Tetragonal Zr5MnSb9 from first principles

The starting structure is that of Zr5NiSb9 (P4/n), with Ni replaced by Mn.

Method
VASP relaxed the atoms and the lattice in PBE, with PBE PAW potentials (Mn_pv, Zr_sv, Sb), a 520 eV cutoff, Gaussian smearing of 0.1 eV and 3×3×3 k-points along the computed cell's own vectors. The spins are collinear and spin–orbit coupling is left out, so no moment has an orbital part. An atom's moment is the part within a sphere round it, so the atoms' moments needn't add up to the cell's. In a test, such moments on V to Ni lay typically 0.2 to 0.4 μB from measured ordered moments. In a test, a search of spin orders like the one below ended with antiparallel spins for three in four known antiferromagnets, and with parallel ones for seven in eight ferromagnets.

Computing times, on virtual CPUs of a shared server
Method | k-points | Work | Runs | Total CPU time
PBE (VASP) | 3×3×3 | 1 cell of 30 atoms, relaxed | 5 | 2.4 h
A total includes any relaxation, mostly from another method's geometry, and further runs for band edges, spin states, other properties or references, whose cells and meshes can differ.

The PBE formation energy is against the pure elements, each relaxed by the same method, and has no fitted corrections. In a test on known compounds, such values lay typically 0.05 eV per atom from measured enthalpies, and over 0.18 in one case of ten. It doesn't show whether the crystal is stable against other compounds.

Structure
The crystal is tetragonal (P4/n). Its 30-atom cell in JSON:
{"lattice_angstrom": [[9.032, 0.0, 0.0], [0.0, 9.032, 0.0], [0.0, 0.0, 8.71]], "species": ["Mn", "Mn", "Zr", "Zr", "Zr", "Zr", "Zr", "Zr", "Zr", "Zr", "Zr", "Zr", "Sb", "Sb", "Sb", "Sb", "Sb", "Sb", "Sb", "Sb", "Sb", "Sb", "Sb", "Sb", "Sb", "Sb", "Sb", "Sb", "Sb", "Sb"], "fractional": [[0.5, 0.5, 0.0], [0.0, 0.0, 0.0], [0.5, 0.0, 0.2561], [0.0, 0.5, 0.7439], [0.295, 0.6053, 0.2647], [0.705, 0.3947, 0.2647], [0.795, 0.1053, 0.7353], [0.205, 0.8947, 0.7353], [0.3947, 0.295, 0.7353], [0.6053, 0.705, 0.7353], [0.8947, 0.795, 0.2647], [0.1053, 0.205, 0.2647], [0.78, 0.5885, 0.0008], [0.22, 0.4115, 0.0008], [0.28, 0.0885, 0.9992], [0.72, 0.9115, 0.9992], [0.4115, 0.78, 0.9992], [0.5885, 0.22, 0.9992], [0.9115, 0.28, 0.0008], [0.0885, 0.72, 0.0008], [0.0, 0.5, 0.3911], [0.5, 0.0, 0.6089], [0.1972, 0.9029, 0.3785], [0.8028, 0.0971, 0.3785], [0.6972, 0.4029, 0.6215], [0.3028, 0.5971, 0.6215], [0.0971, 0.1972, 0.6215], [0.9029, 0.8028, 0.6215], [0.5971, 0.6972, 0.3785], [0.4029, 0.3028, 0.3785]]}

Spin moments in μB, in the same order of atoms:
PBE: 3.31 −3.31 0.00 0.00 −0.03 −0.03 0.03 0.03 −0.03 −0.03 0.03 0.03 −0.02 −0.02 0.02 0.02 −0.02 −0.02 0.02 0.02 0.00 0.00 0.00 0.00 0.00 0.00 0.00 0.00 0.00 0.00

Results
Property | Method and value
Net spin moment of the 30-atom cell | PBE gives 0.00 μB
Formation energy | PBE gives −0.498 eV/atom
Volume | PBE gives 23.68 Å³ per atom

In PBE the state given has antiparallel spins that cancel, and no gap or one of under 0.1 eV. Its spins started with sizes of 4 μB on Mn. The crystal was first relaxed from a start with parallel spins, and one other pattern of signs was then tried at that geometry. That lay 11 meV per atom of Mn below the first state, so it was relaxed in its turn and is the one given. The first had parallel spins, with a net moment of 6.64 μB for this cell. An order that wasn't tried may lie lower. The relaxation kept the symmetry of the atoms and their starting spins. Any distortions of under 0.02 Å were then averaged out.